Relaxed structures: Ti5Si3

In Ti5Si3, one Si atom in 18 was replaced by Al or Sb. All runs used one cell of 48 atoms, in which the atoms and the lattice relaxed.

Ti5Si3 (P63/mcm), relaxed in r2SCAN:
{"group": "P6_3/mcm", "cell": {"a": 7.446, "c": 5.11}, "sites": [["Si", "6g", 0, 0.3919, 0.75], ["Ti", "4d", "1/3", "2/3", 0], ["Ti", "6g", 0, 0.2508, 0.25]]}

Ti5Si3 (started in P63/mcm), relaxed in HSE06:
{"group": "P-31m", "cell": {"a": 7.414, "c": 5.093}, "sites": [["Si", "6k", 0, 0.3921, 0.2501], ["Ti", "2c", "1/3", "2/3", 0], ["Ti", "2d", "1/3", "2/3", 0.5], ["Ti", "6k", 0, 0.2504, 0.7499]]}

Ti5Si3 (started in P63/mcm), relaxed in HISS:
{"group": "P-31m", "cell": {"a": 7.384, "c": 5.073}, "sites": [["Si", "6k", 0, 0.3924, 0.7499], ["Ti", "2c", "1/3", "2/3", 0], ["Ti", "2d", "1/3", "2/3", 0.5], ["Ti", "6k", 0, 0.2492, 0.2501]]}

Al substituting for Si in Ti5Si3 (P63/mcm), 1 in 18, relaxed in r2SCAN:
48
Lattice="-3.7281 6.463 5.1191 -3.7281 -6.463 5.1191 7.4559 0 5.119" pbc="T T T"
Ti 1.786 0 1.277
Ti -2.791 -4.84 3.833
Si -1.464 -2.526 3.819
Ti 0.937 -1.622 3.845
Ti -1.867 0 3.835
Si 2.941 0 3.772
Ti 0.937 1.622 3.845
Si -1.464 2.526 3.819
Ti -2.791 4.84 3.833
Ti 5.618 0 3.884
Ti -0.021 -4.262 5.111
Ti -3.723 -2.153 5.117
Ti 3.729 -2.146 5.121
Ti 3.729 2.146 5.121
Ti -3.723 2.153 5.117
Ti -0.021 4.262 5.111
Si -2.275 -3.928 6.403
Si 1.463 -2.528 6.394
Ti -0.933 -1.62 6.399
Si -2.912 0 6.379
Ti 1.873 0 6.387
Si 4.539 0 6.416
Ti -0.933 1.62 6.399
Si 1.463 2.528 6.394
Si -2.275 3.928 6.403
Ti -0.014 -4.259 7.691
Ti 3.723 -2.157 7.675
Ti -3.725 -2.141 7.678
Ti -3.725 2.141 7.678
Ti 3.723 2.157 7.675
Ti -0.014 4.259 7.691
Ti -1.848 0 8.92
Si 2.268 -3.933 8.96
Si -1.466 -2.522 8.978
Ti 0.938 -1.62 8.959
Si -4.52 0 9.025
Si 2.925 0 8.957
Ti 0.938 1.62 8.959
Si -1.466 2.522 8.978
Si 2.268 3.933 8.96
Ti 2.791 -4.838 11.512
Si 1.471 -2.533 11.518
Ti -0.909 -1.632 11.524
Al -2.966 0 11.522
Ti 1.883 0 11.531
Ti -0.909 1.632 11.524
Si 1.471 2.533 11.518
Ti 2.791 4.838 11.512

Al substituting for Si in Ti5Si3 (P63/mcm), 1 in 18, relaxed in PBEsol:
48
Lattice="-3.7068 6.4264 5.0777 -3.7068 -6.4264 5.0777 7.4133 0 5.0775" pbc="T T T"
Ti 1.766 0 1.267
Si 2.927 0 3.748
Si -1.457 -2.515 3.789
Ti 0.928 -1.607 3.813
Ti -1.849 0 3.804
Ti 0.928 1.607 3.813
Si -1.457 2.515 3.789
Ti 5.593 0 3.855
Ti -0.021 -4.239 5.07
Ti -3.702 -2.141 5.076
Ti 3.708 -2.135 5.079
Ti -3.702 2.141 5.076
Ti 3.708 2.135 5.079
Ti -0.021 4.239 5.07
Si 1.457 -2.518 6.343
Ti -0.926 -1.606 6.347
Si -2.901 0 6.328
Ti 1.855 0 6.336
Ti -0.926 1.606 6.347
Si 1.457 2.518 6.343
Si -2.26 -3.902 6.351
Si 4.508 0 6.363
Si -2.26 3.902 6.351
Ti -0.015 -4.236 7.628
Ti -3.703 -2.13 7.616
Ti 3.703 -2.144 7.613
Ti -3.703 2.13 7.616
Ti 3.703 2.144 7.613
Ti -0.015 4.236 7.628
Ti -1.83 0 8.844
Si 2.253 -3.907 8.886
Si -1.46 -2.511 8.906
Ti 0.929 -1.604 8.887
Si -4.491 0 8.946
Si 2.912 0 8.884
Ti 0.929 1.604 8.887
Si -1.46 2.511 8.906
Si 2.253 3.907 8.886
Ti 2.779 -4.817 11.419
Si 1.465 -2.523 11.424
Ti -0.899 -1.62 11.43
Al -2.948 0 11.429
Ti 1.864 0 11.437
Ti -0.899 1.62 11.43
Si 1.465 2.523 11.424
Ti 2.779 4.817 11.419
Ti 0.928 -1.609 13.958
Ti 0.928 1.609 13.958

Al substituting for Si in Ti5Si3 (P63/mcm), 1 in 18, relaxed in HSE06:
48
Lattice="-3.7135 6.4327 5.1029 -3.7135 -6.4327 5.1029 7.4267 0 5.1027" pbc="T T T"
Ti 1.79 0 1.272
Si -1.459 -2.516 3.803
Ti 0.93 -1.614 3.835
Ti -1.86 0 3.823
Si 2.926 0 3.762
Ti 0.93 1.614 3.835
Si -1.459 2.516 3.803
Ti 5.597 0 3.874
Ti -0.024 -4.243 5.092
Ti -3.707 -2.145 5.103
Ti 3.713 -2.135 5.107
Ti -3.707 2.145 5.103
Ti 3.713 2.135 5.107
Ti -0.024 4.243 5.092
Si -2.265 -3.91 6.385
Si 1.457 -2.518 6.372
Ti -0.926 -1.61 6.379
Si -2.9 0 6.357
Ti 1.86 0 6.369
Si 4.519 0 6.4
Ti -0.926 1.61 6.379
Si 1.457 2.518 6.372
Si -2.265 3.91 6.385
Ti -0.014 -4.24 7.668
Ti -3.709 -2.132 7.652
Ti 3.706 -2.149 7.65
Ti -3.709 2.132 7.652
Ti 3.706 2.149 7.65
Ti -0.014 4.24 7.668
Si 2.257 -3.915 8.934
Ti 0.933 -1.609 8.929
Ti -1.839 0 8.887
Si 2.914 0 8.93
Ti 0.933 1.609 8.929
Si 2.257 3.915 8.934
Si -1.461 -2.511 8.951
Si -4.505 0 8.992
Si -1.461 2.511 8.951
Ti 2.783 -4.82 11.475
Si 1.467 -2.523 11.481
Ti -0.901 -1.62 11.489
Al -2.946 0 11.486
Ti 1.874 0 11.494
Ti -0.901 1.62 11.489
Si 1.467 2.523 11.481
Ti 2.783 4.82 11.475
Ti 0.929 -1.612 14.024
Ti 0.929 1.612 14.024

Al substituting for Si in Ti5Si3 (P63/mcm), 1 in 18, relaxed in HISS:
48
Lattice="-3.6986 6.4051 5.0838 -3.6986 -6.4051 5.0838 7.3977 0 5.0841" pbc="T T T"
Ti 1.782 0 1.268
Si 2.914 0 3.746
Si -1.454 -2.506 3.785
Ti 0.921 -1.601 3.822
Ti -1.847 0 3.808
Ti 0.921 1.601 3.822
Si -1.454 2.506 3.785
Ti 5.584 0 3.859
Ti -0.026 -4.224 5.07
Ti -3.691 -2.138 5.086
Ti 3.698 -2.124 5.088
Ti -3.691 2.138 5.086
Ti 3.698 2.124 5.088
Ti -0.026 4.224 5.07
Si 1.452 -2.509 6.347
Si -2.888 0 6.33
Ti 1.844 0 6.346
Si 1.452 2.509 6.347
Si -2.254 -3.893 6.364
Ti -0.916 -1.595 6.356
Si 4.501 0 6.379
Ti -0.916 1.595 6.356
Si -2.254 3.893 6.364
Ti -0.013 -4.222 7.642
Ti -3.694 -2.12 7.622
Ti 3.69 -2.14 7.62
Ti -3.694 2.12 7.622
Ti 3.69 2.14 7.62
Ti -0.013 4.222 7.642
Si 2.247 -3.897 8.902
Si -1.456 -2.502 8.918
Ti 0.926 -1.596 8.896
Ti -1.825 0 8.853
Si 2.906 0 8.899
Ti 0.926 1.596 8.896
Si -1.456 2.502 8.918
Si 2.247 3.897 8.902
Si -4.488 0 8.96
Ti 2.777 -4.806 11.432
Si 1.463 -2.515 11.438
Ti -0.893 -1.604 11.447
Al -2.934 0 11.441
Ti -0.893 1.604 11.447
Si 1.463 2.515 11.438
Ti 2.777 4.806 11.432
Ti 1.862 0 11.453
Ti 0.92 -1.598 13.972
Ti 0.92 1.598 13.972

Sb substituting for Si in Ti5Si3 (P63/mcm), 1 in 18, relaxed in r2SCAN:
48
Lattice="-3.7327 6.4873 5.1287 -3.7327 -6.4873 5.1287 7.4657 0 5.129" pbc="T T T"
Ti 1.763 0 1.277
Ti -2.786 -4.84 3.842
Si -1.466 -2.528 3.819
Ti 0.938 -1.635 3.844
Ti -1.874 0 3.84
Ti 0.938 1.635 3.844
Si -1.466 2.528 3.819
Ti -2.786 4.84 3.842
Si 2.918 0 3.87
Ti 5.623 0 3.948
Ti -0.033 -4.262 5.106
Ti -3.728 -2.16 5.123
Ti 3.741 -2.159 5.137
Ti -3.728 2.16 5.123
Ti 3.741 2.159 5.137
Ti -0.033 4.262 5.106
Si -2.282 -3.941 6.41
Si 1.456 -2.528 6.409
Ti -0.943 -1.626 6.409
Si -2.93 0 6.384
Ti 1.869 0 6.419
Si 4.538 0 6.432
Ti -0.943 1.626 6.409
Si 1.456 2.528 6.409
Si -2.282 3.941 6.41
Ti -0.028 -4.261 7.72
Ti -3.723 -2.157 7.69
Ti 3.731 -2.161 7.691
Ti -3.723 2.157 7.69
Ti 3.731 2.161 7.691
Ti -0.028 4.261 7.72
Ti -1.853 0 8.877
Si 2.273 -3.942 8.98
Si -1.468 -2.532 8.999
Ti 0.94 -1.634 8.983
Si -4.552 0 8.952
Si 2.923 0 8.979
Ti 0.94 1.634 8.983
Si -1.468 2.532 8.999
Si 2.273 3.942 8.98
Ti 2.795 -4.862 11.533
Si 1.495 -2.556 11.543
Ti -0.869 -1.726 11.55
Sb -2.905 0 11.542
Ti 1.869 0 11.536
Ti -0.869 1.726 11.55
Si 1.495 2.556 11.543
Ti 2.795 4.862 11.533

Sb substituting for Si in Ti5Si3 (P63/mcm), 1 in 18, relaxed in PBEsol:
48
Lattice="-3.711 6.4492 5.0862 -3.711 -6.4492 5.0862 7.4225 0 5.0866" pbc="T T T"
Ti 1.749 0 1.266
Ti -2.773 -4.818 3.81
Si -1.46 -2.516 3.788
Ti 0.93 -1.62 3.812
Ti -1.856 0 3.809
Si 2.905 0 3.838
Ti 0.93 1.62 3.812
Si -1.46 2.516 3.788
Ti -2.773 4.818 3.81
Ti 5.598 0 3.912
Ti -0.032 -4.238 5.063
Ti -3.706 -2.147 5.08
Ti 3.719 -2.148 5.095
Ti -3.706 2.147 5.08
Ti 3.719 2.148 5.095
Ti -0.032 4.238 5.063
Si -2.917 0 6.333
Si -2.267 -3.915 6.357
Si 1.45 -2.517 6.357
Ti -0.935 -1.612 6.355
Ti 1.851 0 6.366
Si 4.507 0 6.378
Ti -0.935 1.612 6.355
Si 1.45 2.517 6.357
Si -2.267 3.915 6.357
Ti -3.701 -2.144 7.626
Ti 3.709 -2.149 7.627
Ti -3.701 2.144 7.626
Ti 3.709 2.149 7.627
Ti -0.027 -4.238 7.656
Ti -0.027 4.238 7.656
Ti -1.835 0 8.807
Si 2.258 -3.916 8.906
Si -1.462 -2.521 8.924
Ti 0.932 -1.619 8.909
Si -4.521 0 8.878
Si 2.91 0 8.903
Ti 0.932 1.619 8.909
Si -1.462 2.521 8.924
Si 2.258 3.916 8.906
Ti 2.782 -4.84 11.438
Si 1.489 -2.544 11.447
Sb -2.893 0 11.446
Ti 1.849 0 11.441
Si 1.489 2.544 11.447
Ti 2.782 4.84 11.438
Ti -0.862 -1.705 11.454
Ti -0.862 1.705 11.454

Sb substituting for Si in Ti5Si3 (P63/mcm), 1 in 18, relaxed in HSE06:
48
Lattice="-3.7177 6.4585 5.11 -3.7177 -6.4585 5.11 7.4354 0 5.1099" pbc="T T T"
Ti 1.752 0 1.276
Ti -2.777 -4.823 3.826
Si -1.461 -2.519 3.808
Ti 0.933 -1.624 3.83
Ti -1.864 0 3.825
Ti 0.933 1.624 3.83
Si -1.461 2.519 3.808
Ti -2.777 4.823 3.826
Si 2.907 0 3.852
Ti 5.601 0 3.931
Ti -0.03 -4.244 5.089
Ti 3.725 -2.15 5.116
Ti 3.725 2.15 5.116
Ti -0.03 4.244 5.089
Si -2.272 -3.922 6.385
Si 1.452 -2.52 6.387
Ti -0.936 -1.616 6.387
Si -2.916 0 6.363
Ti 1.857 0 6.393
Si 4.52 0 6.408
Ti -0.936 1.616 6.387
Si 1.452 2.52 6.387
Si -2.272 3.922 6.385
Ti -0.028 -4.244 7.689
Ti 3.718 -2.151 7.663
Ti -3.71 -2.147 7.663
Ti -3.71 2.147 7.663
Ti 3.718 2.151 7.663
Ti -0.028 4.244 7.689
Ti -1.843 0 8.849
Si 2.263 -3.923 8.943
Si -4.532 0 8.922
Si 2.912 0 8.944
Si 2.263 3.923 8.943
Si -1.463 -2.522 8.965
Ti 0.934 -1.622 8.951
Ti 0.934 1.622 8.951
Si -1.463 2.522 8.965
Ti 3.72 -2.149 10.215
Ti 3.72 2.149 10.215
Ti 2.785 -4.843 11.491
Si 1.488 -2.544 11.5
Ti -0.866 -1.712 11.506
Sb -2.9 0 11.501
Ti 1.861 0 11.493
Ti -0.866 1.712 11.506
Si 1.488 2.544 11.5
Ti 2.785 4.843 11.491

Sb substituting for Si in Ti5Si3 (P63/mcm), 1 in 18, relaxed in HISS:
48
Lattice="-3.703 6.4312 5.0893 -3.703 -6.4312 5.0893 7.4057 0 5.0891" pbc="T T T"
Ti 1.739 0 1.271
Ti -2.769 -4.809 3.811
Si -1.457 -2.511 3.793
Ti 0.925 -1.609 3.814
Ti -1.85 0 3.809
Si 2.898 0 3.837
Ti 0.925 1.609 3.814
Si -1.457 2.511 3.793
Ti -2.769 4.809 3.811
Ti 5.585 0 3.914
Ti -0.03 -4.226 5.07
Ti 3.711 -2.141 5.095
Ti 3.711 2.141 5.095
Ti -0.03 4.226 5.07
Si -2.906 0 6.339
Si -2.262 -3.904 6.358
Si 1.449 -2.513 6.361
Ti -0.927 -1.603 6.361
Ti 6.48 -1.603 6.355
Ti 1.842 0 6.368
Si 4.501 0 6.381
Ti -0.927 1.603 6.361
Ti 6.48 1.603 6.355
Si 1.449 2.513 6.361
Si -2.262 3.904 6.358
Ti -3.694 -2.139 7.632
Ti 3.702 -2.141 7.631
Ti -3.694 2.139 7.632
Ti 3.702 2.141 7.631
Ti -0.029 -4.225 7.657
Ti -0.029 4.225 7.657
Ti -1.828 0 8.816
Si 2.252 -3.904 8.905
Si -1.459 -2.514 8.931
Ti 0.926 -1.608 8.915
Si -4.512 0 8.884
Si 2.902 0 8.907
Ti 0.926 1.608 8.915
Si -1.459 2.514 8.931
Si 2.252 3.904 8.905
Ti 3.704 -2.14 10.173
Ti 3.704 2.14 10.173
Ti 1.849 0 11.444
Si 1.482 -2.535 11.455
Ti -0.86 -1.696 11.459
Sb -2.893 0 11.455
Ti -0.86 1.696 11.459
Si 1.482 2.535 11.455
